Relaxed structures: TiMoS3Se

A uniaxial stress strained TiMoS3Se along [11-20]. Positive strain is tensile. The atoms and the rest of the lattice relaxed, so that the only stress is the imposed one.

TiMoS3Se (P3m1), relaxed in rVV10 (our DFT code):
{"group": "P3m1", "cell": {"a": 3.327, "c": 12.343}, "sites": [["Mo", "1c", "2/3", "1/3", 0.2583], ["S", "1b", "1/3", "2/3", 0.3811], ["S", "1c", "2/3", "1/3", 0.6239], ["S", "1c", "2/3", "1/3", 0.8704], ["Se", "1b", "1/3", "2/3", 0.1195], ["Ti", "1b", "1/3", "2/3", 0.7467]]}

TiMoS3Se (P3m1), relaxed in BEEF-vdW (VASP):
{"group": "P3m1", "cell": {"a": 3.31, "c": 13.139}, "sites": [["Mo", "1c", "2/3", "1/3", 0.2568], ["S", "1b", "1/3", "2/3", 0.3716], ["S", "1c", "2/3", "1/3", 0.6328], ["S", "1c", "2/3", "1/3", 0.8634], ["Se", "1b", "1/3", "2/3", 0.1276], ["Ti", "1b", "1/3", "2/3", 0.7477]]}

TiMoS3Se (P3m1), relaxed in HSE06+D3(BJ) (our DFT code):
{"group": "P3m1", "cell": {"a": 3.223, "c": 11.897}, "sites": [["Mo", "1c", "2/3", "1/3", 0.2574], ["S", "1b", "1/3", "2/3", 0.3833], ["S", "1c", "2/3", "1/3", 0.6216], ["S", "1c", "2/3", "1/3", 0.8736], ["Se", "1b", "1/3", "2/3", 0.117], ["Ti", "1b", "1/3", "2/3", 0.7471]]}

TiMoS3Se (P3m1), relaxed in vdW-DF-cx (SIESTA):
{"group": "P3m1", "cell": {"a": 3.27, "c": 12.11}, "sites": [["Mo", "1c", "2/3", "1/3", 0.2587], ["S", "1b", "1/3", "2/3", 0.3839], ["S", "1c", "2/3", "1/3", 0.6211], ["S", "1c", "2/3", "1/3", 0.873], ["Se", "1b", "1/3", "2/3", 0.1165], ["Ti", "1b", "1/3", "2/3", 0.7467]]}

TiMoS3Se (P3m1), +0.75% uniaxial strain along [11-20], relaxed in r2SCAN+D3(BJ) (our DFT code):
{"group": "Cm", "cell": {"a": 5.668, "b": 3.305, "c": 12.274, "beta": 90.01}, "sites": [["Mo", "2a", 0.1661, 0.5, 0.2577], ["S", "2a", 0.1679, 0.5, 0.8697], ["S", "2a", 0.1679, 0.5, 0.6248], ["S", "2a", 0.3323, 0, 0.3796], ["Se", "2a", 0.3322, 0, 0.1214], ["Ti", "2a", 0.3336, 0, 0.7468]]}

TiMoS3Se (P3m1), +0.75% uniaxial strain along [11-20], relaxed in rVV10 (our DFT code):
{"group": "Cm", "cell": {"a": 5.75, "b": 3.352, "c": 12.325, "beta": 90.01}, "sites": [["Mo", "2a", 0.1655, 0.5, 0.7417], ["S", "2a", 0.1684, 0.5, 0.1296], ["S", "2a", 0.1686, 0.5, 0.376], ["S", "2a", 0.3315, 0, 0.619], ["Se", "2a", 0.3317, 0, 0.8805], ["Ti", "2a", 0.3342, 0, 0.2533]]}

TiMoS3Se (P3m1), +0.75% uniaxial strain along [11-20], relaxed in BEEF-vdW (VASP):
{"group": "Cm", "cell": {"a": 5.721, "b": 3.335, "c": 13.11, "beta": 90.02}, "sites": [["Mo", "2a", 0.1662, 0.5, 0.2563], ["S", "2a", 0.1678, 0.5, 0.6332], ["S", "2a", 0.1679, 0.5, 0.8641], ["S", "2a", 0.3324, 0, 0.3711], ["Se", "2a", 0.3322, 0, 0.127], ["Ti", "2a", 0.3335, 0, 0.7483]]}

TiMoS3Se (P3m1), +0.75% uniaxial strain along [11-20], relaxed in HSE06+D3(BJ) (our DFT code):
{"group": "Cm", "cell": {"a": 5.571, "b": 3.247, "c": 11.885, "beta": 90.0}, "sites": [["Mo", "2a", 0.1663, 0.5, 0.7426], ["S", "2a", 0.1678, 0.5, 0.1264], ["S", "2a", 0.1678, 0.5, 0.3783], ["S", "2a", 0.3323, 0, 0.6168], ["Se", "2a", 0.3324, 0, 0.8829], ["Ti", "2a", 0.3334, 0, 0.2529]]}

TiMoS3Se (P3m1), +0.75% uniaxial strain along [11-20], relaxed in vdW-DF-cx (SIESTA):
{"group": "Cm", "cell": {"a": 5.651, "b": 3.295, "c": 12.092, "beta": 90.04}, "sites": [["Mo", "2a", 0.1667, 0.5, 0.2587], ["S", "2a", 0.1674, 0.5, 0.6211], ["S", "2a", 0.1676, 0.5, 0.873], ["S", "2a", 0.3329, 0, 0.3839], ["Se", "2a", 0.3325, 0, 0.1166], ["Ti", "2a", 0.3329, 0, 0.7467]]}

TiMoS3Se (P3m1), +1.5% uniaxial strain along [11-20], relaxed in r2SCAN+D3(BJ) (our DFT code):
{"group": "Cm", "cell": {"a": 5.655, "b": 3.329, "c": 12.261, "beta": 90.01}, "sites": [["Mo", "2a", 0.1655, 0.5, 0.2577], ["S", "2a", 0.1692, 0.5, 0.8697], ["S", "2a", 0.1693, 0.5, 0.6249], ["S", "2a", 0.3311, 0, 0.3795], ["Se", "2a", 0.331, 0, 0.1215], ["Ti", "2a", 0.3339, 0, 0.7468]]}

TiMoS3Se (P3m1), +1.5% uniaxial strain along [11-20], relaxed in rVV10 (our DFT code):
{"group": "Cm", "cell": {"a": 5.736, "b": 3.377, "c": 12.307, "beta": 90.01}, "sites": [["Mo", "2a", 0.1648, 0.5, 0.7417], ["S", "2a", 0.1698, 0.5, 0.1296], ["S", "2a", 0.1702, 0.5, 0.376], ["S", "2a", 0.3301, 0, 0.619], ["Se", "2a", 0.3303, 0, 0.8804], ["Ti", "2a", 0.3347, 0, 0.2533]]}

TiMoS3Se (P3m1), +1.5% uniaxial strain along [11-20], relaxed in BEEF-vdW (VASP):
{"group": "Cm", "cell": {"a": 5.708, "b": 3.36, "c": 13.095, "beta": 90.04}, "sites": [["Mo", "2a", 0.1649, 0.5, 0.2563], ["S", "2a", 0.1697, 0.5, 0.6333], ["S", "2a", 0.1699, 0.5, 0.8641], ["S", "2a", 0.3307, 0, 0.371], ["Se", "2a", 0.3303, 0, 0.1271], ["Ti", "2a", 0.3346, 0, 0.7483]]}

TiMoS3Se (P3m1), +1.5% uniaxial strain along [11-20], relaxed in HSE06+D3(BJ) (our DFT code):
{"group": "Cm", "cell": {"a": 5.559, "b": 3.271, "c": 11.872, "beta": 90.01}, "sites": [["Mo", "2a", 0.1657, 0.5, 0.7426], ["S", "2a", 0.1689, 0.5, 0.1265], ["S", "2a", 0.1692, 0.5, 0.3783], ["S", "2a", 0.3311, 0, 0.6169], ["Se", "2a", 0.3313, 0, 0.8828], ["Ti", "2a", 0.3337, 0, 0.2529]]}

TiMoS3Se (P3m1), +1.5% uniaxial strain along [11-20], relaxed in vdW-DF-cx (SIESTA):
{"group": "Cm", "cell": {"a": 5.637, "b": 3.319, "c": 12.077, "beta": 90.06}, "sites": [["Mo", "2a", 0.1666, 0.5, 0.2587], ["S", "2a", 0.1683, 0.5, 0.6211], ["S", "2a", 0.1686, 0.5, 0.873], ["S", "2a", 0.3322, 0, 0.3838], ["Se", "2a", 0.3316, 0, 0.1166], ["Ti", "2a", 0.3327, 0, 0.7467]]}

TiMoS3Se (P3m1), +2.25% uniaxial strain along [11-20], relaxed in r2SCAN+D3(BJ) (our DFT code):
{"group": "Cm", "cell": {"a": 5.642, "b": 3.354, "c": 12.247, "beta": 90.02}, "sites": [["Mo", "2a", 0.1648, 0.5, 0.2578], ["S", "2a", 0.1705, 0.5, 0.8696], ["S", "2a", 0.1707, 0.5, 0.6249], ["S", "2a", 0.3298, 0, 0.3794], ["Se", "2a", 0.3297, 0, 0.1215], ["Ti", "2a", 0.3344, 0, 0.7468]]}

TiMoS3Se (P3m1), +2.25% uniaxial strain along [11-20], relaxed in rVV10 (our DFT code):
{"group": "Cm", "cell": {"a": 5.722, "b": 3.402, "c": 12.29, "beta": 90.02}, "sites": [["Mo", "2a", 0.1638, 0.5, 0.7416], ["S", "2a", 0.1714, 0.5, 0.1296], ["S", "2a", 0.172, 0.5, 0.376], ["S", "2a", 0.3285, 0, 0.6191], ["Se", "2a", 0.3288, 0, 0.8804], ["Ti", "2a", 0.3355, 0, 0.2533]]}

TiMoS3Se (P3m1), +2.25% uniaxial strain along [11-20], relaxed in BEEF-vdW (VASP):
{"group": "Cm", "cell": {"a": 5.695, "b": 3.385, "c": 13.094, "beta": 90.02}, "sites": [["Mo", "2a", 0.1642, 0.5, 0.2567], ["S", "2a", 0.1711, 0.5, 0.8635], ["S", "2a", 0.1712, 0.5, 0.633], ["S", "2a", 0.3292, 0, 0.3712], ["Se", "2a", 0.3292, 0, 0.1276], ["Ti", "2a", 0.3351, 0, 0.7479]]}

TiMoS3Se (P3m1), +2.25% uniaxial strain along [11-20], relaxed in HSE06+D3(BJ) (our DFT code):
{"group": "Cm", "cell": {"a": 5.547, "b": 3.296, "c": 11.86, "beta": 90.0}, "sites": [["Mo", "2a", 0.1649, 0.5, 0.2574], ["S", "2a", 0.1705, 0.5, 0.8735], ["S", "2a", 0.1706, 0.5, 0.6218], ["S", "2a", 0.3298, 0, 0.383], ["Se", "2a", 0.3299, 0, 0.1173], ["Ti", "2a", 0.3343, 0, 0.7471]]}

TiMoS3Se (P3m1), +2.25% uniaxial strain along [11-20], relaxed in vdW-DF-cx (SIESTA):
{"group": "Cm", "cell": {"a": 5.623, "b": 3.344, "c": 12.061, "beta": 90.01}, "sites": [["Mo", "2a", 0.1657, 0.5, 0.2589], ["S", "2a", 0.1701, 0.5, 0.8728], ["S", "2a", 0.1702, 0.5, 0.621], ["S", "2a", 0.3303, 0, 0.3839], ["Se", "2a", 0.3304, 0, 0.1168], ["Ti", "2a", 0.3333, 0, 0.7466]]}

TiMoS3Se (P3m1), +2.25% uniaxial strain along [11-20], other dimensions held, relaxed in r2SCAN+D3(BJ) (our DFT code):
{"group": "Cm", "cell": {"a": 5.681, "b": 3.354, "c": 12.289, "beta": 90.0}, "sites": [["Mo", "2a", 0.1656, 0.5, 0.2577], ["S", "2a", 0.1691, 0.5, 0.8691], ["S", "2a", 0.1695, 0.5, 0.6255], ["S", "2a", 0.331, 0, 0.3787], ["Se", "2a", 0.331, 0, 0.1222], ["Ti", "2a", 0.3338, 0, 0.7468]]}

TiMoS3Se (P3m1), +2.25% uniaxial strain along [11-20], other dimensions held, relaxed in rVV10 (our DFT code):
{"group": "Cm", "cell": {"a": 5.763, "b": 3.402, "c": 12.342, "beta": 90.0}, "sites": [["Mo", "2a", 0.1656, 0.5, 0.2583], ["S", "2a", 0.1691, 0.5, 0.8698], ["S", "2a", 0.1695, 0.5, 0.6246], ["S", "2a", 0.3309, 0, 0.3802], ["Se", "2a", 0.331, 0, 0.1204], ["Ti", "2a", 0.3339, 0, 0.7467]]}

TiMoS3Se (P3m1), +2.25% uniaxial strain along [11-20], other dimensions held, relaxed in BEEF-vdW (VASP):
{"group": "Cm", "cell": {"a": 5.733, "b": 3.385, "c": 13.121, "beta": 90.0}, "sites": [["Mo", "2a", 0.1651, 0.5, 0.2572], ["S", "2a", 0.1697, 0.5, 0.8626], ["S", "2a", 0.17, 0.5, 0.6329], ["S", "2a", 0.3304, 0, 0.3712], ["Se", "2a", 0.3305, 0, 0.1287], ["Ti", "2a", 0.3345, 0, 0.7474]]}

TiMoS3Se (P3m1), +2.25% uniaxial strain along [11-20], other dimensions held, relaxed in HSE06+D3(BJ) (our DFT code):
{"group": "Cm", "cell": {"a": 5.583, "b": 3.296, "c": 11.897, "beta": 90.0}, "sites": [["Mo", "2a", 0.1654, 0.5, 0.2574], ["S", "2a", 0.1686, 0.5, 0.6223], ["S", "2a", 0.1704, 0.5, 0.8729], ["S", "2a", 0.3308, 0, 0.3823], ["Se", "2a", 0.3308, 0, 0.1179], ["Ti", "2a", 0.334, 0, 0.7471]]}

TiMoS3Se (P3m1), +2.25% uniaxial strain along [11-20], other dimensions held, relaxed in vdW-DF-cx (SIESTA):
{"group": "Cm", "cell": {"a": 5.664, "b": 3.344, "c": 12.106, "beta": 90.0}, "sites": [["Mo", "2a", 0.1661, 0.5, 0.2589], ["S", "2a", 0.1687, 0.5, 0.8722], ["S", "2a", 0.1696, 0.5, 0.6216], ["S", "2a", 0.3311, 0, 0.3832], ["Se", "2a", 0.3313, 0, 0.1176], ["Ti", "2a", 0.3332, 0, 0.7465]]}
